KNa3NiO3 (Cc)

The starting structure is that of Na4FeO3 (Cc), with Fe replaced by Ni, and the Na on one of its sites replaced by K.

Method
VASP relaxed the atoms and the lattice in PBE+U, with PBE PAW potentials (O, Na_pv, K_sv, Ni_pv), a 520 eV cutoff, Gaussian smearing of 0.05 eV, U = 6.2 eV on Ni d and 5×5×3 k-points along the computed cell's own vectors. r2SCAN was run once at that geometry, with no U, from the same starting spins. The spins are collinear and spin–orbit coupling is left out, so no moment has an orbital part. An atom's moment is the part within a sphere round it, so the atoms' moments needn't add up to the cell's. In a test, such moments on V to Ni lay typically 0.2 to 0.4 μB from measured ordered moments. In a test, a search of spin orders like the one below ended with antiparallel spins for three in four known antiferromagnets, and with parallel ones for seven in eight ferromagnets.

Computing times, on virtual CPUs of a shared Intel Xeon server
Method | k-points | Work | Runs | Total CPU time
PBE+U (VASP) | 5×5×3 | 1 cell of 16 atoms, relaxed | 5 | 2.1 h
r2SCAN (VASP) | 5×5×3 | 1 cell of 16 atoms, fixed geometry | 1 | 53 min
A total includes any relaxation, mostly from another method's geometry, and further runs for band edges, spin states, other properties or references, whose cells and meshes can differ.

The PBE+U formation energy is against the pure elements, each relaxed by the same method but with no U on Ni. It includes the fitted corrections of Wang et al. (2021) that the Materials Project uses: −0.687 eV for each O and −2.541 eV for each Ni. In a test on known compounds, such values lay typically 0.05 eV per atom from measured enthalpies, and over 0.18 in one case of ten. It doesn't show whether the crystal is stable against other compounds.

Structure
The crystal is monoclinic (Cc). Its 16-atom cell in POSCAR format:
KNa3NiO3
1.0
5.8526 -2.9491 0.3039
5.8526 2.9491 0.3039
-3.1794 0 7.3393
O Na K Ni
6 6 2 2
Direct
0.8859 0.9555 0.7907
0.3398 0.3121 0.6188
0.3121 0.3398 0.1188
0.9555 0.8859 0.2907
0.5537 0.7011 0.2982
0.7011 0.5537 0.7982
0.7151 0.1043 0.051
0.0988 0.5229 0.8525
0.5229 0.0988 0.3525
0.8663 0.5659 0.1281
0.1043 0.7151 0.551
0.5659 0.8663 0.6281
0.3012 0.9224 0.9718
0.9224 0.3012 0.4718
0.646 0.2902 0.7404
0.2902 0.646 0.2404

Spin moments in μB, in the same order of atoms:
PBE+U: 0.11 0.11 0.11 0.11 0.10 0.10 0.00 0.00 0.00 0.00 0.00 0.00 0.00 0.00 1.62 1.62
r2SCAN: 0.18 0.18 0.18 0.18 0.16 0.16 0.00 0.00 0.00 0.00 0.00 0.00 0.00 0.00 1.45 1.45

Results
Property | Method and value
Net spin moment of the 16-atom cell | PBE+U gives 4.00 μB, r2SCAN gives 4.00 μB
Formation energy | PBE+U gives −1.351 eV/atom
Volume | PBE+U gives 16.19 Å³ per atom

In PBE+U the state given has parallel spins, and a gap at the computed k-points. Its spins started with sizes of 3 μB on Ni. The crystal was first relaxed from a start with parallel spins, and one other pattern of signs was then tried at that geometry. The first state is the one given. The other had antiparallel spins that cancel, and lay within 1 meV per atom of Ni of it, above or below. So small a difference leaves the true order open. The relaxation kept the symmetry of the atoms and their starting spins. Any distortions of under 0.02 Å were then averaged out.